Computed properties of Cs2H2SeSO8 (Pc)

Cs2H2SeSO8 was derived from CsHSO4 (P21/c) by replacing 50% of the S by Se in an ordered pattern.

How was it computed?
VASP relaxed the cell in PBEsol, with PBE PAW potentials (H, O, S, Se, Cs_sv), a 520 eV cutoff, Gaussian smearing of 0.02 eV. That geometry also served for the hybrid PBE0@PBE (GPAW). A copy was also relaxed with the machine-learned potential SevenNet-0.

Computing times, on virtual CPUs of a shared server
Method | k-points | One run
PBEsol (VASP) | 3×4×2 | not given
mBJ (VASP) | 3×4×2 | not given
PBE0@PBE (GPAW) | 2×2×1 | 2.9 min on 8 CPUs
SevenNet-0 | n/a | under 1 s on 1 CPU
One run is the wall time to compute the 28-atom cell from scratch, at fixed geometry with those k-points, plus any analysis of its bands, orbitals and charges, which differs between methods.

The formation energy's elemental references include the S8 molecule.

Where are the atoms?
The crystal is monoclinic, Pc (No. 7), with a = 8.266 Å, b = 5.927 Å, c = 11.182 Å, β = 120.3°. Its sites are H 2a (0.019, 0.256, 0.2741), 2a (0.968, 0.735, 0.2240); O 2a (0.309, 0.002, 0.7772), 2a (0.692, 0.494, 0.2044), 2a (0.420, 0.013, 0.0579), 2a (0.603, 0.518, 0.4577), 2a (0.102, 0.229, 0.8670), 2a (0.885, 0.294, 0.1318), 2a (0.120, 0.228, 0.3811), 2a (0.866, 0.706, 0.1177); Se 2a (0.250, 0.013, 0.8970); S 2a (0.751, 0.485, 0.1017); Cs 2a (0.289, 0.491, 0.1532), 2a (0.725, 0.012, 0.8551).

What does the calculation predict?
Band gap (eV): PBEsol gives 3.94, PBE0@PBE gives 6.80
Formation energy (eV/atom): PBEsol gives −1.444, SevenNet-0 gives −1.390
Volume per atom (Å³): PBEsol gives 16.89, SevenNet-0 gives 18.46
Bulk modulus (GPa): SevenNet-0 gives 13
Harmonic-mean electron mass (m_e): PBEsol gives 0.874

In PBEsol the gap is direct; the valence edge is mainly O p.

What is known of its stability?
At 0 K, SevenNet-0 finds no imaginary vibration in a supercell of 56 atoms.